HfTa2NbC4 (P2)

This crystal was modelled from ZrTa2NbC4 (I4/mmm; itself made from TaC by substitution) by rearranging the Nb and Ta atoms into a pattern of space group P2, then replacing Zr by Hf.

How was it computed?
The geometry is from r2SCAN (our DFT code, 500 eV cutoff) under symmetry constraints. Values from PBEsol (our DFT code) and the machine-learned potential PET-OMat-S follow a separate relaxation.

Computing times, on virtual CPUs of a shared Intel Xeon (Granite Rapids) server
Method | k-points | One run
r2SCAN (our DFT code) | 6×5×6 | 3.7 min on 2 CPUs
r2SCAN (VASP) | 6×5×6 | not given
PBEsol (our DFT code) | 6×5×6 | 4.5 min on 1 CPU
r2SCAN+SOC (our DFT code) | 6×5×6 | 18 min on 2 CPUs
PET-OMat-S | n/a | under 1 s on 1 CPU
One run is the wall time to compute the 16-atom cell from scratch, at fixed geometry with those k-points, plus any analysis of its bands, orbitals and charges, which differs between methods.

The formation energy's elemental references include diamond-cubic C. The density of states is a broadened average over interpolated bands, and can be 20% or more from the value at the Fermi level itself.

Where are the atoms?
data_HfTa2NbC4
_symmetry_space_group_name_H-M 'P2'
_symmetry_Int_Tables_number 3
_cell_length_a 5.515
_cell_length_b 6.379
_cell_length_c 5.517
_cell_angle_alpha 90
_cell_angle_beta 109.41
_cell_angle_gamma 90
loop_
_atom_site_label
_atom_site_fract_x
_atom_site_fract_y
_atom_site_fract_z
C1 0.2505 0.7479 0.2461
C2 0.2477 0.2519 0.2489
C3 0.7486 0.0026 0.2481
C4 0.7497 0.4975 0.2471
Hf1 0 0.0004 0
Hf2 0.5 0.4995 0.5
Nb1 0.5 0.9964 0.5
Ta1 0 0.5032 0
Nb2 0 0.7528 0.5
Ta2 0.5 0.2478 0
Ta3 0.5 0.7512 0
Ta4 0 0.2488 0.5

What does the calculation predict?
Property | r2SCAN | PBEsol | PET-OMat-S
Formation energy (eV/atom) | −0.847 | −0.769 | −0.723
Volume per atom (Å³) | 11.44 | 11.23 | 11.56
Bulk modulus (GPa) | n/a | n/a | 282
Density of states within 0.4 eV of E_F (states/eV per atom) | 0.28 | 0.30 | n/a

It has no band gap in r2SCAN, and the states at the Fermi level are mainly Ta d and Nb d.

What is known of its stability?
At 0 K, PET-OMat-S finds no imaginary vibration at the zone centre.